Relaxed structures: GaAl5N6

One point defect at a time was put into GaAl5N6: Al vacancy (site 1 of 5); Al vacancy (site 3 of 5); Al vacancy (site 4 of 5). The perfect cell has 48 atoms. Its lattice was held, and the atoms relaxed.

GaAl5N6 (Amm2), relaxed in PBEsol:
{"group": "Amm2", "cell": {"a": 4.225, "b": 3.306, "c": 17.177}, "sites": [["Al", "2a", 0, 0, 0.2215], ["Al", "2a", 0, 0, 0.5554], ["Al", "2a", 0, 0, 0.8897], ["Al", "2b", 0.5, 0, 0.1097], ["Al", "2b", 0.5, 0, 0.4453], ["Ga", "2b", 0.5, 0, 0.7784], ["N", "2a", 0, 0, 0.1103], ["N", "2a", 0, 0, 0.4447], ["N", "2a", 0, 0, 0.7782], ["N", "2b", 0.5, 0, 0.2195], ["N", "2b", 0.5, 0, 0.5555], ["N", "2b", 0.5, 0, 0.8917]]}

GaAl5N6 (Amm2), relaxed in r2SCAN0:
{"group": "Amm2", "cell": {"a": 4.191, "b": 3.281, "c": 17.061}, "sites": [["Al", "2a", 0, 0, 0.2214], ["Al", "2a", 0, 0, 0.5554], ["Al", "2a", 0, 0, 0.8897], ["Al", "2b", 0.5, 0, 0.1098], ["Al", "2b", 0.5, 0, 0.4453], ["Ga", "2b", 0.5, 0, 0.7783], ["N", "2a", 0, 0, 0.1104], ["N", "2a", 0, 0, 0.4447], ["N", "2a", 0, 0, 0.7783], ["N", "2b", 0.5, 0, 0.2195], ["N", "2b", 0.5, 0, 0.5555], ["N", "2b", 0.5, 0, 0.8917]]}

GaAl5N6 (Amm2), relaxed in HSE06:
{"group": "Amm2", "cell": {"a": 4.217, "b": 3.294, "c": 17.125}, "sites": [["Al", "2a", 0, 0, 0.2214], ["Al", "2a", 0, 0, 0.5554], ["Al", "2a", 0, 0, 0.8898], ["Al", "2b", 0.5, 0, 0.1097], ["Al", "2b", 0.5, 0, 0.4454], ["Ga", "2b", 0.5, 0, 0.7783], ["N", "2a", 0, 0, 0.1103], ["N", "2a", 0, 0, 0.4447], ["N", "2a", 0, 0, 0.7783], ["N", "2b", 0.5, 0, 0.2194], ["N", "2b", 0.5, 0, 0.5555], ["N", "2b", 0.5, 0, 0.8918]]}

A neutral Al vacancy (site 1 of 5) in GaAl5N6 (Amm2), 48-atom cell, relaxed in PBEsol:
47
Lattice="-4.225 -6.6112 0 4.225 -6.6112 0 0 1.6528 8.5887" pbc="T T T"
Al -2.104 -8.259 0.877
N -0.056 -8.26 0.893
Al -2.105 -4.961 0.884
N -0.058 -4.962 0.891
N -0.019 -11.574 0.982
Al 2.187 -8.288 0.96
Al 2.187 -4.948 0.968
N -0.02 -1.657 0.975
N 2.052 -6.627 1.832
Al 0.038 -9.897 1.871
N -2.124 -6.609 1.86
Al -0.005 -6.606 1.859
N -2.137 -3.325 1.886
Al 0.025 -3.331 1.882
N 2.072 -3.282 1.852
Al 0.074 -0.008 1.893
N -0.024 -9.87 3.789
Ga -2.089 -6.569 3.819
N -0.022 -6.566 3.813
Ga 2.154 -6.644 3.759
Ga -2.095 -3.355 3.829
N -0.021 -3.359 3.824
Ga 2.155 -3.267 3.774
N -0.023 -0.041 3.797
N 2.171 -4.959 4.674
Al -0.112 -11.571 4.801
N 2.083 -8.283 4.795
N -2.145 -8.243 4.8
Al 0.031 -8.232 4.779
N -2.307 -4.963 4.841
Al 0.028 -1.684 4.78
Al 0.289 -4.963 4.852
N -0.109 -11.571 6.69
Al 2.161 -8.351 6.701
Al -2.065 -8.183 6.704
N -0.041 -8.197 6.668
Al -1.987 -4.96 6.688
N -0.083 -4.961 6.681
N -0.04 -1.726 6.668
Al -0.136 -9.913 7.614
Al 0.304 -6.555 7.588
N -2.3 -6.548 7.593
N -2.3 -3.372 7.596
Al 0.304 -3.366 7.588
Al -0.137 -0.01 7.611
N 2.157 -6.795 7.714
N 2.159 -3.132 7.718

A neutral Al vacancy (site 3 of 5) in GaAl5N6 (Amm2), 48-atom cell, spin-polarized, relaxed in PBEsol:
47
Lattice="-4.225 -6.6112 0 4.225 -6.6112 0 0 1.6528 8.5887" pbc="T T T"
Al -2.104 -8.27 0.947
Al 2.112 -8.258 0.941
N -0.011 -8.247 0.919
Al -2.084 -4.952 0.946
N -0.014 -1.685 0.936
N -0.018 -11.55 0.97
N -0.009 -4.956 0.953
Al 2.089 -4.956 0.951
Al 0.013 -0.024 1.842
Al 0.015 -9.883 1.862
N -2.11 -6.607 1.86
Al -0.005 -6.613 1.918
N 2.079 -6.607 1.884
N -2.106 -3.304 1.872
Al -0.005 -3.306 1.93
N 2.077 -3.308 1.892
N 0.005 -9.703 3.699
N 0.007 -0.209 3.685
Ga -2.297 -6.559 3.844
N -0.043 -6.576 3.815
N -0.041 -3.338 3.823
Ga 2.328 -6.538 3.853
Ga -2.297 -3.352 3.851
Ga 2.326 -3.375 3.86
N -2.129 -8.278 4.817
Al 0.006 -8.193 4.776
N 2.096 -8.243 4.817
N -2.006 -4.957 4.83
Al 0.006 -4.957 4.814
N 1.953 -4.959 4.834
Al 0.006 -1.717 4.773
Al -2.11 -8.272 6.702
Al 2.116 -8.251 6.703
N -0.012 -8.25 6.696
Al -2.299 -4.954 6.681
Al 2.339 -4.953 6.663
N -0.055 -4.949 6.714
N -0.013 -1.667 6.69
N 0.009 -11.563 6.86
N -2.124 -6.623 7.634
Al -0.004 -6.579 7.617
N 2.096 -6.596 7.625
N -2.123 -3.288 7.64
Al -0.003 -3.325 7.633
N 2.094 -3.312 7.635
Al 0.016 -0.022 7.644
Al 0.012 -9.892 7.664

A neutral Al vacancy (site 4 of 5) in GaAl5N6 (Amm2), 48-atom cell, relaxed in PBEsol:
47
Lattice="-4.225 -6.6112 0 4.225 -6.6112 0 0 1.6528 8.5887" pbc="T T T"
N -0.112 -11.567 0.946
Al 2.162 -8.346 0.946
N -0.045 -8.185 0.942
Al -1.987 -4.954 0.928
N -0.084 -4.954 0.948
N -0.045 -1.729 0.941
Al -2.062 -8.18 0.951
N -2.319 -6.543 1.829
Al 0.302 -6.544 1.846
N -2.319 -3.367 1.835
Al -0.132 -9.912 1.878
N 2.162 -6.768 1.944
Al 0.305 -3.366 1.852
Al -0.13 -0.003 1.871
N 2.164 -3.145 1.957
Ga -2.096 -6.6 3.735
Ga -2.095 -3.306 3.743
N -0.033 -6.6 3.765
Ga 2.153 -6.631 3.836
N -0.033 -3.309 3.769
N -0.019 -0.001 3.843
N -0.02 -9.918 3.852
Ga 2.152 -3.29 3.855
Al 0.068 -11.575 4.794
N 2.085 -8.291 4.834
N -2.154 -8.218 4.811
Al 0.038 -8.245 4.779
N -2.124 -4.953 4.806
N 2.05 -4.976 4.805
Al -0.006 -4.949 4.784
Al 0.016 -1.668 4.798
N -0.021 -11.608 6.686
Al 2.119 -8.299 6.734
Al -2.046 -8.224 6.688
N -0.025 -8.213 6.681
Al 2.183 -4.984 6.683
Al -2.104 -4.925 6.727
N -0.054 -4.915 6.705
N -0.047 -1.694 6.712
N 2.154 -3.301 7.458
Al -0.127 -9.911 7.649
N -2.147 -6.594 7.64
Al 0.032 -6.57 7.64
N 2.079 -6.62 7.633
Al 0.034 -0.034 7.64
N -2.279 -3.305 7.673
Al 0.283 -3.305 7.698

A neutral Al vacancy (site 4 of 5) in GaAl5N6 (Amm2), 48-atom cell, relaxed in r2SCAN:
47
Lattice="-4.2226 -6.5947 0 4.2226 -6.5947 0 0 1.6487 8.5687" pbc="T T T"
N -0.14 -11.538 0.943
Al 2.166 -8.334 0.94
Al -2.055 -8.151 0.943
N -0.051 -8.151 0.941
Al -1.959 -4.942 0.923
N -0.077 -4.941 0.947
N -0.051 -1.737 0.936
N -2.336 -6.519 1.815
Al 0.325 -6.525 1.841
N -2.338 -3.367 1.82
Al 0.326 -3.359 1.847
Al -0.132 -9.878 1.876
N 2.169 -6.762 1.939
Al -0.129 -0.013 1.869
N 2.17 -3.126 1.95
Ga -2.095 -6.586 3.723
Ga -2.094 -3.298 3.73
N -0.035 -6.584 3.751
Ga 2.155 -6.612 3.832
N -0.033 -3.302 3.759
Ga 2.155 -3.283 3.849
N -0.022 0 3.84
N -0.022 -9.892 3.851
Al 0.073 -11.547 4.786
N 2.08 -8.27 4.824
N -2.158 -8.201 4.803
Al 0.038 -8.223 4.771
N 2.041 -4.962 4.802
N -2.127 -4.94 4.794
Al -0.009 -4.938 4.776
Al 0.016 -1.665 4.791
N -0.027 -11.583 6.668
Al 2.116 -8.28 6.719
Al -2.037 -8.199 6.672
N -0.03 -8.185 6.666
Al 2.189 -4.975 6.669
Al -2.105 -4.909 6.711
N -0.059 -4.897 6.696
N -0.05 -1.696 6.7
N 2.16 -3.292 7.438
Al -0.124 -9.886 7.622
N -2.151 -6.574 7.619
N 2.073 -6.606 7.614
Al 0.033 -6.549 7.625
Al 0.035 -0.038 7.621
N -2.297 -3.296 7.662
Al 0.302 -3.295 7.682
